Mg3TeS2 (Cmc21)

This crystal was modelled from MgTe (P63mc) by replacing 66.7% of the Te by S in an ordered pattern.

Structure relaxed by r2SCAN in the program VASP. Relaxed separately: PBEsol (VASP).

Computing times, on virtual CPUs of a shared Intel Xeon server
Method | k-points | One run
r2SCAN (VASP) | 4×4×4 | not given
PBEsol (VASP) | 4×4×4 | not given
TPSS (VASP) | 4×4×4 | not given
TASK (GPAW) | 4×4×4 | 6.5 min on 4 CPUs
DD-r2SCANH (VASP) | 2×2×2 | not given
HSE06 (VASP) | 2×2×2 | not given
One run is the wall time to compute the 12-atom cell from scratch, at fixed geometry with those k-points, plus any analysis of its bands, orbitals and charges, which differs between methods. One run of DD-r2SCANH (VASP) leaves out the run for its permittivity.

Spin-orbit coupling is left out of the properties listed below, though the crystal holds Te. The formation energy's elemental references include the S8 molecule. For the thermal conductivity, force constants were fitted to randomly displaced supercells, with k-meshes of their own, for the phonons' Boltzmann equation with three-phonon, four-phonon and isotope scattering. The crystal is perfect, ordered and at its 0 K volume, and conduction and scattering by electrons are left out. With r2SCAN or PBEsol, half of about 90 measured crystals came within a fifth and nine in ten within a factor of 2, not counting the softest and most anharmonic, for which no value is given. Where no program gave Born charges under r2SCAN, PBEsol's were used, which in eleven tests changed a value by up to 4%. A random alloy can conduct several times less than an ordered one, and tens of times less if its masses differ widely. A learned potential lacks long-range dipole forces, and is typically 10 to 25% from DFT.

The crystal is orthorhombic (Cmc21). Its primitive cell in extended XYZ format, in Å:
12
Lattice="0 0 -6.7433 6.3007 3.6666 0 -0.0251 -7.2899 0" pbc="T T T"
Mg 6.283 -1.424 -6.667
Mg 2.291 -1.091 -6.667
Mg 3.973 -4.728 -0.264
Mg 1.901 1.106 -3.295
Mg 4.185 -2.185 -3.295
Mg 0.194 -2.547 -3.635
S 6.271 -1.267 -4.21
S 2.149 -1.16 -4.21
S 2.043 1.175 -0.838
S 4.196 -2.342 -0.838
Te 4.106 -4.805 -4.214
Te 0.061 -2.47 -0.843

At 0 K, r2SCAN finds no imaginary vibration at the zone centre. Its r2SCAN energy of mixing from MgTe and MgS in the P63mc structure is +21 meV/atom.

Property | Method and value
Band gap (eV) | r2SCAN gives 3.46, PBEsol gives 2.69
Formation energy (eV/atom) | r2SCAN gives −1.440, PBEsol gives −1.208
Volume per atom (Å³) | r2SCAN gives 25.76, PBEsol gives 25.60
Mean lattice thermal conductivity at 300 K (W/(m K)) | r2SCAN gives 8.8, PBEsol gives 6.0

In r2SCAN the valence edge is mainly Te p; the conduction edge is mainly S s, Mg s and Te s. TASK in the program GPAW disagrees on the band gap, giving 5.20 eV. The hybrid DD-r2SCANH in the program VASP disagrees on the band gap, giving 4.54 eV.